Relaxed structures: ScTi2Al4

In ScTi2Al4, one Ti atom in 8 was replaced by Zr, Hf or W. All runs used one cell of 28 atoms, in which the atoms and the lattice relaxed.

ScTi2Al4 (I4/mmm), relaxed in HSE06:
{"group": "I4/mmm", "cell": {"a": 6.717, "c": 5.401}, "sites": [["Al", "8h", 0.1991, 0.1991, 0.5], ["Sc", "2a", 0, 0, 0], ["Ti", "4d", 0, 0.5, 0.25]]}

ScTi2Al4 (I4/mmm), relaxed in HISS:
{"group": "I4/mmm", "cell": {"a": 6.695, "c": 5.401}, "sites": [["Al", "8h", 0.199, 0.199, 0.5], ["Sc", "2a", 0, 0, 0], ["Ti", "4d", 0, 0.5, 0.25]]}

Zr substituting for Ti in ScTi2Al4 (I4/mmm), 1 in 8, relaxed in r2SCAN:
{"group": "I-42m", "cell": {"a": 9.563, "c": 10.861}, "sites": [["Al", "16j", 0.0501, 0.2499, 0.6241], ["Al", "16j", 0.0543, 0.2534, 0.1299], ["Sc", "8i", 0.2481, 0.2481, 0.8763], ["Ti", "2b", 0, 0, 0.5], ["Ti", "4c", 0, 0.5, 0], ["Ti", "4d", 0, 0.5, 0.25], ["Ti", "4e", 0, 0, 0.253], ["Zr", "2a", 0, 0, 0]]}

Zr substituting for Ti in ScTi2Al4 (I4/mmm), 1 in 8, relaxed in PBEsol:
{"group": "I-42m", "cell": {"a": 9.523, "c": 10.781}, "sites": [["Al", "16j", 0.0491, 0.2496, 0.6243], ["Al", "16j", 0.0537, 0.2536, 0.1293], ["Sc", "8i", 0.2479, 0.2479, 0.8763], ["Ti", "2b", 0, 0, 0.5], ["Ti", "4c", 0, 0.5, 0], ["Ti", "4d", 0, 0.5, 0.25], ["Ti", "4e", 0, 0, 0.2519], ["Zr", "2a", 0, 0, 0]]}

Zr substituting for Ti in ScTi2Al4 (I4/mmm), 1 in 8, relaxed in HSE06:
{"group": "I-42m", "cell": {"a": 9.539, "c": 10.905}, "sites": [["Al", "16j", 0.0492, 0.2503, 0.6238], ["Al", "16j", 0.053, 0.253, 0.1301], ["Sc", "8i", 0.2482, 0.2482, 0.8764], ["Ti", "2b", 0, 0, 0.5], ["Ti", "4c", 0, 0.5, 0], ["Ti", "4d", 0, 0.5, 0.25], ["Ti", "4e", 0, 0, 0.2549], ["Zr", "2a", 0, 0, 0]]}

Hf substituting for Ti in ScTi2Al4 (I4/mmm), 1 in 8, relaxed in r2SCAN:
{"group": "I-42m", "cell": {"a": 9.551, "c": 10.851}, "sites": [["Al", "16j", 0.0505, 0.2501, 0.6241], ["Al", "16j", 0.0537, 0.2526, 0.129], ["Hf", "2a", 0, 0, 0], ["Sc", "8i", 0.2484, 0.2484, 0.876], ["Ti", "2b", 0, 0, 0.5], ["Ti", "4c", 0, 0.5, 0], ["Ti", "4d", 0, 0.5, 0.25], ["Ti", "4e", 0, 0, 0.2538]]}

Hf substituting for Ti in ScTi2Al4 (I4/mmm), 1 in 8, relaxed in PBEsol:
{"group": "I-42m", "cell": {"a": 9.512, "c": 10.783}, "sites": [["Al", "16j", 0.0495, 0.25, 0.6241], ["Al", "16j", 0.053, 0.2527, 0.1288], ["Hf", "2a", 0, 0, 0], ["Sc", "8i", 0.2483, 0.2483, 0.8761], ["Ti", "2b", 0, 0, 0.5], ["Ti", "4c", 0, 0.5, 0], ["Ti", "4d", 0, 0.5, 0.25], ["Ti", "4e", 0, 0, 0.2534]]}

Hf substituting for Ti in ScTi2Al4 (I4/mmm), 1 in 8, relaxed in HSE06:
{"group": "I-42m", "cell": {"a": 9.531, "c": 10.896}, "sites": [["Al", "16j", 0.0494, 0.2503, 0.6239], ["Al", "16j", 0.0528, 0.2527, 0.1295], ["Hf", "2a", 0, 0, 0], ["Sc", "8i", 0.2484, 0.2484, 0.8761], ["Ti", "2b", 0, 0, 0.5], ["Ti", "4c", 0, 0.5, 0], ["Ti", "4d", 0, 0.5, 0.25], ["Ti", "4e", 0, 0, 0.255]]}

W substituting for Ti in ScTi2Al4 (I4/mmm), 1 in 8, relaxed in r2SCAN:
{"group": "I-42m", "cell": {"a": 9.502, "c": 10.712}, "sites": [["Al", "16j", 0.0506, 0.2486, 0.1217], ["Al", "16j", 0.0529, 0.2494, 0.6258], ["Sc", "8i", 0.2489, 0.2489, 0.3749], ["Ti", "2b", 0, 0, 0.5], ["Ti", "4c", 0, 0.5, 0], ["Ti", "4d", 0, 0.5, 0.25], ["Ti", "4e", 0, 0, 0.2469], ["W", "2a", 0, 0, 0]]}

W substituting for Ti in ScTi2Al4 (I4/mmm), 1 in 8, relaxed in PBEsol:
{"group": "I-42m", "cell": {"a": 9.463, "c": 10.652}, "sites": [["Al", "16j", 0.0501, 0.2489, 0.1223], ["Al", "16j", 0.0519, 0.2493, 0.6258], ["Sc", "8i", 0.2492, 0.2492, 0.3751], ["Ti", "2b", 0, 0, 0.5], ["Ti", "4c", 0, 0.5, 0], ["Ti", "4d", 0, 0.5, 0.25], ["Ti", "4e", 0, 0, 0.2469], ["W", "2a", 0, 0, 0]]}

W substituting for Ti in ScTi2Al4 (I4/mmm), 1 in 8, relaxed in HSE06:
{"group": "I-42m", "cell": {"a": 9.476, "c": 10.754}, "sites": [["Al", "16j", 0.0494, 0.2486, 0.1211], ["Al", "16j", 0.052, 0.2492, 0.6263], ["Sc", "8i", 0.2491, 0.2491, 0.375], ["Ti", "2b", 0, 0, 0.5], ["Ti", "4c", 0, 0.5, 0], ["Ti", "4d", 0, 0.5, 0.25], ["Ti", "4e", 0, 0, 0.2469], ["W", "2a", 0, 0, 0]]}

W substituting for Ti in ScTi2Al4 (I4/mmm), 1 in 8, relaxed in HISS:
{"group": "I-42m", "cell": {"a": 9.447, "c": 10.748}, "sites": [["Al", "16j", 0.0493, 0.2488, 0.1204], ["Al", "16j", 0.0519, 0.2491, 0.6266], ["Sc", "8i", 0.2495, 0.2495, 0.375], ["Ti", "2b", 0, 0, 0.5], ["Ti", "4c", 0, 0.5, 0], ["Ti", "4d", 0, 0.5, 0.25], ["Ti", "4e", 0, 0, 0.247], ["W", "2a", 0, 0, 0]]}
